Relaxed structures: Ti4Cu2O

In Ti4Cu2O, one Ti atom in 16 (6-fold site) was replaced by Cr or Fe. All runs used one cell of 28 atoms, in which the atoms and the lattice relaxed.

Cr substituting for Ti (6-fold site) in Ti4Cu2O (Fd-3m), 1 in 16, spin-polarized, relaxed in r2SCAN:
{"group": "R-3m", "cell": {"a": 8.029, "c": 19.714}, "sites": [["Cr", "3a", 0, 0, 0], ["Cu", "6c", 0, 0, 0.2104], ["Cu", "18h", 0.1105, 0.5552, 0.7626], ["O", "3b", 0, 0, 0.5], ["O", "9e", 0, 0.5, 0], ["Ti", "9d", 0, 0.5, 0.5], ["Ti", "18h", 0.0875, 0.5437, 0.3523], ["Ti", "18h", 0.0878, 0.5439, 0.103]]}

Cr substituting for Ti (6-fold site) in Ti4Cu2O (Fd-3m), 1 in 16, spin-polarized, relaxed in PBEsol:
{"group": "R-3m", "cell": {"a": 7.928, "c": 19.594}, "sites": [["Cr", "3a", 0, 0, 0], ["Cu", "6c", 0, 0, 0.2105], ["Cu", "18h", 0.1082, 0.2163, 0.0959], ["O", "3b", 0, 0, 0.5], ["O", "9e", 0, 0.5, 0], ["Ti", "9d", 0, 0.5, 0.5], ["Ti", "18h", 0.0843, 0.5421, 0.3518], ["Ti", "18h", 0.0919, 0.546, 0.1018]]}

Cr substituting for Ti (6-fold site) in Ti4Cu2O (Fd-3m), 1 in 16, spin-polarized, relaxed in r2SCAN+rVV10:
{"group": "R-3m", "cell": {"a": 8.004, "c": 19.659}, "sites": [["Cr", "3a", 0, 0, 0], ["Cu", "6c", 0, 0, 0.2104], ["Cu", "18h", 0.1109, 0.5554, 0.7626], ["O", "3b", 0, 0, 0.5], ["O", "9e", 0, 0.5, 0], ["Ti", "9d", 0, 0.5, 0.5], ["Ti", "18h", 0.0871, 0.5436, 0.3523], ["Ti", "18h", 0.0878, 0.5439, 0.103]]}

Cr substituting for Ti (6-fold site) in Ti4Cu2O (Fd-3m), 1 in 16, spin-polarized, relaxed in HSE06 (doubtful):
{"group": "R-3m", "cell": {"a": 8.053, "c": 19.714}, "sites": [["Cr", "3b", 0, 0, 0.5], ["Cu", "6c", 0, 0, 0.2892], ["Cu", "18h", 0.1055, 0.5527, 0.263], ["O", "3a", 0, 0, 0], ["O", "9d", 0, 0.5, 0.5], ["Ti", "9e", 0, 0.5, 0], ["Ti", "18h", 0.0872, 0.5436, 0.603], ["Ti", "18h", 0.0888, 0.5444, 0.8524]]}

Fe substituting for Ti (6-fold site) in Ti4Cu2O (Fd-3m), 1 in 16, spin-polarized, relaxed in r2SCAN:
{"group": "R-3m", "cell": {"a": 8.02, "c": 19.703}, "sites": [["Cu", "6c", 0, 0, 0.2103], ["Cu", "18h", 0.1091, 0.2182, 0.0957], ["Fe", "3a", 0, 0, 0], ["O", "3b", 0, 0, 0.5], ["O", "9e", 0, 0.5, 0], ["Ti", "9d", 0, 0.5, 0.5], ["Ti", "18h", 0.086, 0.543, 0.3523], ["Ti", "18h", 0.0906, 0.5453, 0.1023]]}

Fe substituting for Ti (6-fold site) in Ti4Cu2O (Fd-3m), 1 in 16, spin-polarized, relaxed in PBEsol:
{"group": "R-3m", "cell": {"a": 7.937, "c": 19.534}, "sites": [["Cu", "6c", 0, 0, 0.2112], ["Cu", "18h", 0.1083, 0.2167, 0.0955], ["Fe", "3a", 0, 0, 0], ["O", "3b", 0, 0, 0.5], ["O", "9e", 0, 0.5, 0], ["Ti", "9d", 0, 0.5, 0.5], ["Ti", "18h", 0.0845, 0.5422, 0.3514], ["Ti", "18h", 0.0908, 0.5454, 0.1019]]}

Fe substituting for Ti (6-fold site) in Ti4Cu2O (Fd-3m), 1 in 16, spin-polarized, relaxed in r2SCAN+rVV10:
{"group": "R-3m", "cell": {"a": 7.994, "c": 19.647}, "sites": [["Cu", "6c", 0, 0, 0.2103], ["Cu", "18h", 0.1092, 0.2183, 0.0957], ["Fe", "3a", 0, 0, 0], ["O", "3b", 0, 0, 0.5], ["O", "9e", 0, 0.5, 0], ["Ti", "9d", 0, 0.5, 0.5], ["Ti", "18h", 0.0858, 0.5429, 0.3523], ["Ti", "18h", 0.0903, 0.5451, 0.1024]]}
